Computed properties of In4AlGa3As8 (I-4m2)

This crystal was derived from InAlAs2 (P-4m2; itself made from AlAs by substitution) by replacing 75% of the Al by Ga in an ordered pattern.

Structure relaxed by PBEsol in the program GPAW. Relaxed separately: the machine-learned potential PET-OMat-S.

Computing times, on virtual CPUs of a shared server
Method | k-points | One run
PBEsol (GPAW) | 4×4×4 | 2.1 min on 4 CPUs
PET-OMat-S | n/a | under 1 s on 1 CPU
One run is the wall time to compute the 16-atom cell from scratch, at fixed geometry with those k-points, plus any analysis of its bands, orbitals and charges, which differs between methods.

data_In4AlGa3As8
_symmetry_space_group_name_H-M 'I-4m2'
_symmetry_Int_Tables_number 119
_cell_length_a 8.304
_cell_length_b 8.304
_cell_length_c 11.803
_cell_angle_alpha 90
_cell_angle_beta 90
_cell_angle_gamma 90
loop_
_atom_site_label
_atom_site_fract_x
_atom_site_fract_y
_atom_site_fract_z
Ga1 0 0.5 0.25
Ga2 0 0 0.25
Al1 0.5 0 0.25
As1 0 0.2501 0.1339
As2 0.2505 0 0.3654
In1 0.2503 0.2503 0

Al has 4 As at 2.48 Å; In has 4 As at 2.61 Å; Ga has 4 As at 2.49 Å.

At 0 K, PET-OMat-S finds no imaginary vibration at the zone centre.

Property | Method and value
Formation energy (eV/atom) | PBEsol gives −0.256, PET-OMat-S gives −0.283
Volume per atom (Å³) | PBEsol gives 25.43, PET-OMat-S gives 26.60
Bulk modulus (GPa) | PET-OMat-S gives 53

It has no band gap in PBEsol. The tight-binding model GFN1-xTB has no result, as it failed a test of convergence.